Crystal record: ScSi2TaO8 (I-4)

This crystal was derived from LuSi2TaO8 (I-4; itself made from ZrGeO4 by substitution) by replacing Lu by Sc.

How was it computed?
We optimised the atoms and lattice with plane-wave PBE in VASP, keeping the symmetry. For comparison we relaxed it with the machine-learned potential MACE-MPA-0.

Computing times, on virtual CPUs of a shared server
Method | k-points | One run
PBE (VASP) | 6×6×6 | 3 min on 1 CPU
MACE-MPA-0 | n/a | under 1 s on 1 CPU
One run is the wall time to compute the 12-atom cell from scratch, at fixed geometry with those k-points, plus any analysis of its bands, orbitals and charges, which differs between methods.

Where are the atoms?
The crystal is tetragonal (I-4). Its primitive cell in extended XYZ format, in Å:
12
Lattice="-4.7018 0 0 0 -4.7018 0 -2.3509 2.3509 5.2323" pbc="T T T"
O -3.895 -1.104 3.376
O -3.475 -0.74 0.853
O -1.227 -3.961 0.853
O -5.509 1.104 3.376
O -6.312 -1.124 4.38
O -3.455 -3.158 1.856
O -1.247 -1.544 1.856
O -3.091 1.124 4.38
Si -4.702 -2.351 2.616
Si 0 0 0
Sc -2.351 -2.351 0
Ta -2.351 0 2.616

Sc has 8 O at 2.14 to 2.31 Å; Ta has 8 O at 2.04 to 2.22 Å; Si has 4 O at 1.67 Å.

What does the calculation predict?
Property | PBE | MACE-MPA-0
Band gap (eV) | 3.50 | n/a
Formation energy (eV/atom) | −2.870 | −3.033
Volume per atom (Å³) | 9.64 | 9.74
Bulk modulus (GPa) | n/a | 213
Harmonic-mean hole mass (m_e) | 1.50 | n/a

In PBE the gap is indirect; the valence edge is mainly O p; the conduction edge is mainly Ta d.

What is known of its stability?
At 0 K, MACE-MPA-0 finds no imaginary vibration in a supercell of 48 atoms.